Crystal record: Ga4AlP2Bi3 (R3m)

This crystal was built from Ga4AlP2As3 (R3m; itself made from GaAs by substitution) by replacing As by Bi.

VASP relaxed the cell in LDA, with PBE PAW potentials (Al, P, Ga_d, Bi_d), a 450 eV cutoff, Gaussian smearing of 0.1 eV. A copy was also relaxed with the machine-learned potential PET-OMat-S.

Computing times, on virtual CPUs of a shared server
Method | k-points | One run
LDA (VASP) | 9×9×9 | 2.4 min on 6 CPUs
r2SCAN+rVV10 (VASP) | 9×9×9 | 32 min on 16 CPUs
PET-OMat-S | n/a | under 1 s on 1 CPU
One run is the wall time to compute the 10-atom cell from scratch, at fixed geometry with those k-points, plus any analysis of its bands, orbitals and charges, which differs between methods.

The density of states is a broadened average over interpolated bands, and can be 20% or more from the value at the Fermi level itself. The formation energy's elemental references include orthorhombic P.

data_Ga4AlP2Bi3
_symmetry_space_group_name_H-M 'R3m'
_symmetry_Int_Tables_number 160
_cell_length_a 4.181
_cell_length_b 4.181
_cell_length_c 51.812
_cell_angle_alpha 90
_cell_angle_beta 90
_cell_angle_gamma 120
loop_
_atom_site_label
_atom_site_fract_x
_atom_site_fract_y
_atom_site_fract_z
Al1 0 0 0.9935
P1 0 0 0.9482
P2 0 0 0.1515
Ga1 0 0 0.6026
Ga2 0 0 0.1966
Ga3 0 0 0.8061
Ga4 0 0 0.3997
Bi1 0 0 0.5503
Bi2 0 0 0.7535
Bi3 0 0 0.348

At 0 K, PET-OMat-S finds a vibration that is very soft or unstable.

Method | Formation energy (eV/atom) | Volume per atom (Å³) | Bulk modulus (GPa) | Density of states at E_F (states/eV per atom)
LDA | −0.015 | 26.15 | n/a | 0.14
PET-OMat-S | −0.026 | 28.34 | 44 | n/a

It has no band gap in LDA.